Zr3Pt3ZnGa2 (Amm2)

Zr3Pt3ZnGa2 was modelled from ZrCoGa (P-62m) by replacing Co by Fe, then replacing Fe by Pt, then replacing 33.3% of the Ga by Zn in an ordered pattern.

Method
r2SCAN: meta-GGA DFT (VASP), gave the structure
PBEsol: plane-wave DFT (VASP), relaxed for itself
PET-MAD-S 1.6: machine-learned potential, relaxed for itself
SG4: plane-wave DFT (VASP), at the r2SCAN geometry

Computing times, on virtual CPUs of a shared AMD EPYC server
Method | k-points | One run
r2SCAN (VASP) | 6×6×10 | not given
r2SCAN (GPAW) | 6×6×10 | 4.8 min on 8 CPUs
PBEsol (VASP) | 6×6×10 | not given
SG4 (VASP) | 6×6×10 | not given
PET-MAD-S 1.6 | n/a | under 1 s on 1 CPU
One run is the wall time to compute the 9-atom cell from scratch, at fixed geometry with those k-points, plus any analysis of its bands, orbitals and charges, which differs between methods.

SG4 is a GGA for solids, built on the semiclassical atom's expansion to fourth order. The density of states is a broadened average over interpolated bands, and can be 20% or more from the value at the Fermi level itself.

Structure
The crystal is orthorhombic (Amm2). Its primitive cell in POSCAR format:
Zr3Pt3ZnGa2
1.0
7.1561 -0.0034 0
-3.581 6.2024 0
0 0 3.5559
Pt Zn Ga Zr
3 1 2 3
Direct
0 0.9957 0
0.6636 0.3333 0.5
0.3364 0.6697 0.5
0 0.2676 0.5
0.2644 0.9999 0.5
0.7356 0.7356 0.5
0 0.5973 0
0.6084 0.0047 0
0.3916 0.3963 0

Properties
Property | Method and value
Formation energy (eV/atom) | r2SCAN gives −1.030, PBEsol gives −0.955, PET-MAD-S 1.6 gives −1.033
Volume per atom (Å³) | r2SCAN gives 17.53, PBEsol gives 17.16, PET-MAD-S 1.6 gives 17.52
Bulk modulus (GPa) | PET-MAD-S 1.6 gives 158
Density of states within 0.4 eV of E_F (states/eV per atom) | r2SCAN gives 0.43, PBEsol gives 0.46, SG4 gives 0.48

It has no band gap in r2SCAN, and the states at the Fermi level are mainly Zr d and Pt d.

Stability
At 0 K, PET-MAD-S 1.6 finds no imaginary vibration in a supercell of 18 atoms.